Relaxed structures: W5Ge3

Biaxial strain was applied to W5Ge3 in the (0001) plane. Positive strain is tensile. The atoms and the rest of the lattice relaxed, so that the only stress is the imposed one.

W5Ge3 (P63/mcm), +0.75% biaxial strain in the (0001) plane, relaxed in PBEsol:
{"group": "P6_3/mcm", "cell": {"a": 7.42, "c": 5.116}, "sites": [["Ge", "6g", 0, 0.3967, 0.25], ["W", "4d", "1/3", "2/3", 0], ["W", "6g", 0, 0.2252, 0.75]]}

W5Ge3 (P63/mcm), +1.5% biaxial strain in the (0001) plane, relaxed in PBEsol:
{"group": "P6_3/mcm", "cell": {"a": 7.475, "c": 5.087}, "sites": [["Ge", "6g", 0, 0.3961, 0.25], ["W", "4d", "1/3", "2/3", 0], ["W", "6g", 0, 0.2244, 0.75]]}

W5Ge3 (P63/mcm), +2.25% biaxial strain in the (0001) plane, relaxed in PBEsol:
{"group": "P6_3/mcm", "cell": {"a": 7.53, "c": 5.059}, "sites": [["Ge", "6g", 0, 0.3954, 0.25], ["W", "4d", "1/3", "2/3", 0], ["W", "6g", 0, 0.2234, 0.75]]}

W5Ge3 (P63/mcm), +2.25% biaxial strain in the (0001) plane, other dimensions held, relaxed in PBEsol:
{"group": "P6_3/mcm", "cell": {"a": 7.53, "c": 5.144}, "sites": [["Ge", "6g", 0, 0.3962, 0.25], ["W", "4d", "1/3", "2/3", 0], ["W", "6g", 0, 0.2218, 0.75]]}
